Relaxed structures: Pb2Ti2P3Cl3

In Pb2Ti2P3Cl3, every Ti atom was replaced by Zr or Hf. Each began in the structure of Pb2Ti2P3Cl3, and the atoms and the lattice relaxed within its symmetry.

Pb2Zr2P3Cl3 (P-6m2), held on the lattice of Pb2Ti2P3Cl3, relaxed in PBE:
{"group": "P-6m2", "cell": {"a": 6.363, "c": 6.074}, "sites": [["Cl", "3j", 0.1787, 0.3573, 0], ["P", "3k", 0.4079, 0.204, 0.5], ["Pb", "1d", "1/3", "2/3", 0.5], ["Pb", "1e", "2/3", "1/3", 0], ["Zr", "2g", 0, 0, 0.2716]]}
